Crystal record: Au2Ag2SnSb (R3m)

This crystal was derived from Au2In2SnSb (R3m; itself made from AuIn2 by substitution) by replacing In by Ag.

We optimised the atoms and lattice with plane-wave r2SCAN, keeping the symmetry. For comparison we relaxed it with PBEsol.

Computing times, on virtual CPUs of a shared AMD EPYC server
Method | k-points | One run
r2SCAN | 9×9×9 | 2 min on 1 CPU
PBEsol | 9×9×9 | 81 s on 1 CPU
r2SCAN+SOC | 9×9×9 | 2.3 min on 2 CPUs
HSE06 | 7×7×7 | 72 s on 8 CPUs
One run is the wall time to compute the 6-atom cell from scratch, at fixed geometry with those k-points, plus any analysis of its bands, orbitals and charges, which differs between methods.

The plasma energy is the unscreened one, from the bands' slopes on the Fermi surface, which was sampled on a fine grid of its own, and not on the k-mesh. It is not the plasmon's energy, which is shifted by transitions between bands. Among metals that have been measured, Drude fits to optical data mostly come within 10% of such values for simple and noble metals. They are up to about 40% lower for transition metals and their compounds, and lower still for strongly correlated ones. The mean over directions is a root mean square. Spin-orbit coupling can matter with Au: in tests on metals with 5d elements, it lowered the plasma energy by 5% typically and 17% at most. The resistivity is only the part that phonons cause in a perfect, ordered crystal, by the Boltzmann equation with harmonic phonons and no thermal expansion. In tests, half of 74 compounds measured 1.1 to 2 times r2SCAN's value, or 1.2 to 2.1 times PBEsol's, in part from their defects. A quarter measured more, carbides often several times as much, and a few about a third less than was computed. Spin-orbit coupling is left out, and can matter with Au: in tests with Ta, W, Re, Ir and Pt, leaving it out put the resistivity 4 to 36% low. The mean over directions is the inverse of the mean conductivity, and is near a polycrystal's value.

Method | Formation energy (eV/atom) | Volume per atom (Å³) | Resistivity from phonons at 300 K (mean over directions), in μΩ cm | Drude plasma energy (mean over directions), in eV
r2SCAN | 0.005 | 22.72 | 27.7 | 5.74
PBEsol | −0.008 | 22.08 | 30.1 | 5.78

It has no band gap in r2SCAN. It has none in HSE06 either.

At 0 K, r2SCAN finds no imaginary vibration in a supercell of 384 atoms.

The crystal is trigonal (R3m). Its primitive cell in POSCAR format:
Au2Ag2SnSb
1.0
-4.468 0 0
2.234 -3.8694 0
2.234 1.2898 7.8863
Ag Sn Sb Au
2 1 1 2
Direct
0.2488 0.1244 0.3732
0.749 0.8745 0.6236
0.7694 0.3847 0.1541
0.2323 0.6162 0.8485
0.0004 0.0002 0.0007
0 0.5 0.5